Relaxed structures: SmO

Hydrostatic pressure was applied to SmO. The atoms and the lattice relaxed at each pressure.

SmO (Fm-3m), spin-polarized, relaxed in PBE (VASP):
{"group": "Fm-3m", "cell": {"a": 5.036}, "sites": [["O", "4b", 0, 0, 0.5], ["Sm", "4a", 0, 0, 0]]}

SmO (Fm-3m), at 3 GPa, spin-polarized, relaxed in PBE (VASP):
{"group": "Fm-3m", "cell": {"a": 4.99}, "sites": [["O", "4b", 0, 0, 0.5], ["Sm", "4a", 0, 0, 0]]}

SmO (Fm-3m), at 6 GPa, spin-polarized, relaxed in PBE (VASP):
{"group": "Fm-3m", "cell": {"a": 4.95}, "sites": [["O", "4b", 0, 0, 0.5], ["Sm", "4a", 0, 0, 0]]}

SmO (Fm-3m), at 12 GPa, spin-polarized, relaxed in PBE (VASP):
{"group": "Fm-3m", "cell": {"a": 4.882}, "sites": [["O", "4b", 0, 0, 0.5], ["Sm", "4a", 0, 0, 0]]}
